Monoclinic RbSbV2O7 from first principles

The starting structure is that of RbCrV2O7 (P2/c), with Cr replaced by Sb.

Method
VASP relaxed the atoms and the lattice in PBE+U, with PBE PAW potentials (O, V_pv, Rb_sv, Sb), a 520 eV cutoff, Gaussian smearing of 0.05 eV, U = 3.25 eV on V d and 3×5×3 k-points along the computed cell's own vectors. r2SCAN was run once at that geometry, with no U, from the same starting spins. The spins are collinear and spin–orbit coupling is left out, so no moment has an orbital part. An atom's moment is the part within a sphere round it, so the atoms' moments needn't add up to the cell's. In a test, such moments on V to Ni lay typically 0.2 to 0.4 μB from measured ordered moments. In a test, a search of spin orders like the one below ended with antiparallel spins for three in four known antiferromagnets, and with parallel ones for seven in eight ferromagnets.

Computing times, on virtual CPUs of a shared server
Method | k-points | Work | Runs | Total CPU time
PBE+U (VASP) | 3×5×3 | 1 cell of 22 atoms, relaxed | 4 | 75 min
r2SCAN (VASP) | 3×5×3 | 1 cell of 22 atoms, fixed geometry | 1 | 39 min
A total includes any relaxation, mostly from another method's geometry, and further runs for band edges, spin states, other properties or references, whose cells and meshes can differ.

The PBE+U formation energy is against the pure elements, each relaxed by the same method but with no U on V. It includes the fitted corrections of Wang et al. (2021) that the Materials Project uses: −0.687 eV for each O and −1.700 eV for each V. In a test on known compounds, such values lay typically 0.05 eV per atom from measured enthalpies, and over 0.18 in one case of ten. It doesn't show whether the crystal is stable against other compounds.

Results
Property | Method and value
Net spin moment of the 22-atom cell | PBE+U gives 4.00 μB, r2SCAN gives 3.99 μB
Formation energy | PBE+U gives −2.232 eV/atom
Volume | PBE+U gives 14.33 Å³ per atom

In PBE+U the state given has parallel spins, and a gap at the computed k-points. Its spins started with sizes of 3 μB on V. The crystal was first relaxed from a start with parallel spins, and two other patterns of signs were then tried at that geometry. The first state is the one given. The nearest other had antiparallel spins that cancel, and lay 3 meV per atom of V above it. So small a difference leaves the true order open. The relaxation kept the symmetry of the atoms and their starting spins. Any distortions of under 0.02 Å were then averaged out.

Structure
The crystal is monoclinic (P2/c). Its 22-atom cell in JSON:
{"lattice_angstrom": [[8.6113, 0.0, -0.0277], [0.0, 5.1465, 0.0], [-1.3746, 0.0, 7.1196]], "species": ["O", "O", "O", "O", "O", "O", "O", "O", "O", "O", "O", "O", "O", "O", "V", "V", "V", "V", "Rb", "Rb", "Sb", "Sb"], "fractional": [[0.0, 0.7105, 0.25], [0.0, 0.2895, 0.75], [0.2009, 0.6544, 0.9798], [0.7991, 0.6544, 0.5202], [0.7991, 0.3456, 0.0202], [0.2009, 0.3456, 0.4798], [0.1048, 0.8382, 0.6106], [0.1048, 0.1618, 0.1106], [0.8952, 0.8382, 0.8894], [0.8952, 0.1618, 0.3894], [0.3488, 0.8877, 0.3835], [0.6512, 0.1123, 0.6165], [0.6512, 0.8877, 0.1165], [0.3488, 0.1123, 0.8835], [0.8312, 0.9985, 0.127], [0.1688, 0.0015, 0.873], [0.8312, 0.0015, 0.627], [0.1688, 0.9985, 0.373], [0.5, 0.5965, 0.75], [0.5, 0.4035, 0.25], [0.0, 0.5, 0.5], [0.0, 0.5, 0.0]]}

Spin moments in μB, in the same order of atoms:
PBE+U: −0.01 −0.01 0.02 0.02 0.02 0.02 −0.01 −0.01 −0.01 −0.01 −0.11 −0.11 −0.11 −0.11 1.06 1.06 1.06 1.06 0.00 0.00 0.02 0.02
r2SCAN: 0.00 0.00 0.04 0.04 0.04 0.04 −0.01 −0.01 −0.01 −0.01 −0.13 −0.13 −0.13 −0.13 1.04 1.04 1.04 1.04 0.00 0.00 0.02 0.02